Relaxed structures: Pt2Sn3

The amount of V in Pt2Sn3 was varied, by putting it in place of one Sn atom (6-fold site) in cells of 30 and 10 atoms. In each cell the atoms and the lattice relaxed.

V substituting for Sn (6-fold site) in Pt2Sn3 (P63/mmc), 5.56% V, spin-polarized, relaxed in r2SCAN:
{"group": "P-62m", "cell": {"a": 7.547, "c": 13.006}, "sites": [["Pt", "6i", 0, 0.3301, 0.1079], ["Pt", "6i", 0, 0.6638, 0.3942], ["Sn", "1a", 0, 0, 0], ["Sn", "2c", "1/3", "2/3", 0], ["Sn", "2d", "1/3", "2/3", 0.5], ["Sn", "6i", 0, 0.3255, 0.3255], ["Sn", "6i", 0, 0.6624, 0.1812], ["V", "1b", 0, 0, 0.5]]}

V substituting for Sn (6-fold site) in Pt2Sn3 (P63/mmc), 5.56% V, spin-polarized, relaxed in PBEsol:
{"group": "P-62m", "cell": {"a": 7.524, "c": 12.918}, "sites": [["Pt", "6i", 0, 0.3321, 0.105], ["Pt", "6i", 0, 0.6692, 0.3926], ["Sn", "1b", 0, 0, 0.5], ["Sn", "2c", "1/3", "2/3", 0], ["Sn", "2d", "1/3", "2/3", 0.5], ["Sn", "6i", 0, 0.3366, 0.319], ["Sn", "6i", 0, 0.6716, 0.1742], ["V", "1a", 0, 0, 0]]}

V substituting for Sn (6-fold site) in Pt2Sn3 (P63/mmc), 5.56% V, spin-polarized, relaxed in HSE06:
{"group": "P-62m", "cell": {"a": 7.534, "c": 12.98}, "sites": [["Pt", "6i", 0, 0.3431, 0.1069], ["Pt", "6i", 0, 0.6711, 0.392], ["Sn", "1b", 0, 0, 0.5], ["Sn", "2c", "1/3", "2/3", 0], ["Sn", "2d", "1/3", "2/3", 0.5], ["Sn", "6i", 0, 0.3394, 0.3189], ["Sn", "6i", 0, 0.68, 0.1744], ["V", "1a", 0, 0, 0]]}

V substituting for Sn (6-fold site) in Pt2Sn3 (P63/mmc), 16.7% V, spin-polarized, relaxed in r2SCAN:
10
Lattice="4.3474 0 0 -2.1737 3.765 0 0 0 12.8173" pbc="T T T"
Sn 2.174 1.255 1.091
Pt 0 2.51 1.882
V 0 0 3.204
Pt 0 2.51 4.527
Sn 2.174 1.255 5.318
Sn 0 2.51 7.241
Pt 2.174 1.255 8.198
Sn 0 0 9.613
Pt 2.174 1.255 11.028
Sn 0 2.51 11.985

V substituting for Sn (6-fold site) in Pt2Sn3 (P63/mmc), 16.7% V, spin-polarized, relaxed in PBEsol:
10
Lattice="4.3231 0 0 -2.1616 3.7439 0 0 0 12.6949" pbc="T T T"
Sn 2.162 1.248 1.115
Pt 0 2.496 1.874
V 0 0 3.174
Pt 0 2.496 4.473
Sn 2.162 1.248 5.233
Sn 0 2.496 7.17
Pt 2.162 1.248 8.124
Sn 0 0 9.521
Pt 2.162 1.248 10.918
Sn 0 2.496 11.872

V substituting for Sn (6-fold site) in Pt2Sn3 (P63/mmc), 16.7% V, spin-polarized, relaxed in HSE06:
10
Lattice="4.352 0 0 -2.176 3.7689 0 0 0 12.7664" pbc="T T T"
Sn 2.176 1.256 1.089
Pt 0 2.513 1.854
V 0 0 3.192
Pt 0 2.513 4.529
Sn 2.176 1.256 5.294
Sn 0 2.513 7.221
Pt 2.176 1.256 8.165
Sn 0 0 9.575
Pt 2.176 1.256 10.985
Sn 0 2.513 11.929
